Relaxed structures: YZrN2

In YZrN2, one Zr atom in 7 was replaced by Ti, Nb or Hf. All runs used one cell of 28 atoms, in which the atoms and the lattice relaxed.

YZrN2 (R-3m), relaxed in HSE06:
{"group": "R-3m", "cell": {"a": 3.31, "c": 16.418}, "sites": [["N", "6c", 0, 0, 0.2435], ["Y", "3a", 0, 0, 0], ["Zr", "3b", 0, 0, 0.5]]}

YZrN2 (R-3m), relaxed in HISS:
{"group": "R-3m", "cell": {"a": 3.305, "c": 16.397}, "sites": [["N", "6c", 0, 0, 0.2434], ["Y", "3a", 0, 0, 0], ["Zr", "3b", 0, 0, 0.5]]}

Ti substituting for Zr in YZrN2 (R-3m), 1 in 7, relaxed in r2SCAN:
{"group": "R-3", "cell": {"a": 8.756, "c": 16.416}, "sites": [["N", "6c", 0, 0, 0.2564], ["N", "18f", 0.0466, 0.812, 0.924], ["N", "18f", 0.0475, 0.809, 0.4104], ["Ti", "3a", 0, 0, 0], ["Y", "3b", 0, 0, 0.5], ["Y", "18f", 0.0469, 0.8104, 0.1657], ["Zr", "18f", 0.0499, 0.8085, 0.6668]]}

Ti substituting for Zr in YZrN2 (R-3m), 1 in 7, relaxed in PBEsol:
{"group": "R-3", "cell": {"a": 8.686, "c": 16.295}, "sites": [["N", "6c", 0, 0, 0.2437], ["N", "18f", 0.0463, 0.2334, 0.4242], ["N", "18f", 0.0477, 0.2386, 0.9104], ["Ti", "3b", 0, 0, 0.5], ["Y", "3a", 0, 0, 0], ["Y", "18f", 0.0468, 0.2367, 0.6659], ["Zr", "18f", 0.0496, 0.2409, 0.1667]]}

Ti substituting for Zr in YZrN2 (R-3m), 1 in 7, relaxed in HSE06:
{"group": "R-3", "cell": {"a": 8.713, "c": 16.352}, "sites": [["N", "6c", 0, 0, 0.2435], ["N", "18f", 0.0464, 0.2338, 0.4244], ["N", "18f", 0.0476, 0.2385, 0.9102], ["Ti", "3b", 0, 0, 0.5], ["Y", "3a", 0, 0, 0], ["Y", "18f", 0.0468, 0.2365, 0.6658], ["Zr", "18f", 0.0498, 0.2413, 0.1668]]}

Ti substituting for Zr in YZrN2 (R-3m), 1 in 7, relaxed in HISS:
{"group": "R-3", "cell": {"a": 8.699, "c": 16.329}, "sites": [["N", "6c", 0, 0, 0.2567], ["N", "18f", 0.0464, 0.8123, 0.9245], ["N", "18f", 0.0475, 0.809, 0.4101], ["Ti", "3a", 0, 0, 0], ["Y", "3b", 0, 0, 0.5], ["Y", "18f", 0.0468, 0.8105, 0.1657], ["Zr", "18f", 0.0499, 0.8084, 0.6668]]}

Nb substituting for Zr in YZrN2 (R-3m), 1 in 7, relaxed in r2SCAN:
{"group": "R-3", "cell": {"a": 8.77, "c": 16.435}, "sites": [["N", "6c", 0, 0, 0.2429], ["N", "18f", 0.0466, 0.238, 0.9103], ["N", "18f", 0.0475, 0.2395, 0.4225], ["Nb", "3b", 0, 0, 0.5], ["Y", "3a", 0, 0, 0], ["Y", "18f", 0.0469, 0.2361, 0.6658], ["Zr", "18f", 0.0505, 0.2422, 0.1668]]}

Nb substituting for Zr in YZrN2 (R-3m), 1 in 7, relaxed in PBEsol:
{"group": "R-3", "cell": {"a": 8.698, "c": 16.313}, "sites": [["N", "6c", 0, 0, 0.2568], ["N", "18f", 0.0467, 0.8103, 0.9231], ["N", "18f", 0.0471, 0.809, 0.4103], ["Nb", "3a", 0, 0, 0], ["Y", "3b", 0, 0, 0.5], ["Y", "18f", 0.0466, 0.8098, 0.1663], ["Zr", "18f", 0.0497, 0.8089, 0.6667]]}

Nb substituting for Zr in YZrN2 (R-3m), 1 in 7, relaxed in HSE06:
{"group": "R-3", "cell": {"a": 8.73, "c": 16.374}, "sites": [["N", "6c", 0, 0, 0.2425], ["N", "18f", 0.0462, 0.2379, 0.9101], ["N", "18f", 0.0479, 0.2415, 0.422], ["Nb", "3b", 0, 0, 0.5], ["Y", "3a", 0, 0, 0], ["Y", "18f", 0.0469, 0.2354, 0.6654], ["Zr", "18f", 0.0514, 0.2437, 0.1669]]}

Nb substituting for Zr in YZrN2 (R-3m), 1 in 7, relaxed in HISS:
{"group": "R-3", "cell": {"a": 8.719, "c": 16.352}, "sites": [["N", "6c", 0, 0, 0.2423], ["N", "18f", 0.046, 0.2378, 0.91], ["N", "18f", 0.0483, 0.2435, 0.4217], ["Nb", "3b", 0, 0, 0.5], ["Y", "3a", 0, 0, 0], ["Y", "18f", 0.0471, 0.2349, 0.6651], ["Zr", "18f", 0.0519, 0.2444, 0.1669]]}

Hf substituting for Zr in YZrN2 (R-3m), 1 in 7, relaxed in r2SCAN:
{"group": "R-3", "cell": {"a": 8.787, "c": 16.47}, "sites": [["Hf", "3b", 0, 0, 0.5], ["N", "6c", 0, 0, 0.2439], ["N", "18f", 0.0468, 0.2347, 0.4237], ["N", "18f", 0.0481, 0.2384, 0.9104], ["Y", "3a", 0, 0, 0], ["Y", "18f", 0.0474, 0.2384, 0.6668], ["Zr", "18f", 0.0473, 0.2375, 0.1666]]}

Hf substituting for Zr in YZrN2 (R-3m), 1 in 7, relaxed in PBEsol:
{"group": "R-3", "cell": {"a": 8.72, "c": 16.351}, "sites": [["Hf", "3b", 0, 0, 0.5], ["N", "6c", 0, 0, 0.2439], ["N", "18f", 0.0469, 0.2353, 0.4236], ["N", "18f", 0.048, 0.2383, 0.9104], ["Y", "3a", 0, 0, 0], ["Y", "18f", 0.0474, 0.2383, 0.6668], ["Zr", "18f", 0.0474, 0.2377, 0.1666]]}

Hf substituting for Zr in YZrN2 (R-3m), 1 in 7, relaxed in HSE06:
{"group": "R-3", "cell": {"a": 8.75, "c": 16.411}, "sites": [["Hf", "3a", 0, 0, 0], ["N", "6c", 0, 0, 0.2562], ["N", "18f", 0.047, 0.8116, 0.9237], ["N", "18f", 0.048, 0.8096, 0.4102], ["Y", "3b", 0, 0, 0.5], ["Y", "18f", 0.0475, 0.809, 0.1668], ["Zr", "18f", 0.0472, 0.8098, 0.6666]]}

Hf substituting for Zr in YZrN2 (R-3m), 1 in 7, relaxed in HISS:
{"group": "R-3", "cell": {"a": 8.736, "c": 16.389}, "sites": [["Hf", "3b", 0, 0, 0.5], ["N", "6c", 0, 0, 0.2436], ["N", "18f", 0.047, 0.2354, 0.4238], ["N", "18f", 0.048, 0.2384, 0.9101], ["Y", "3a", 0, 0, 0], ["Y", "18f", 0.0475, 0.2384, 0.6668], ["Zr", "18f", 0.0473, 0.2375, 0.1666]]}
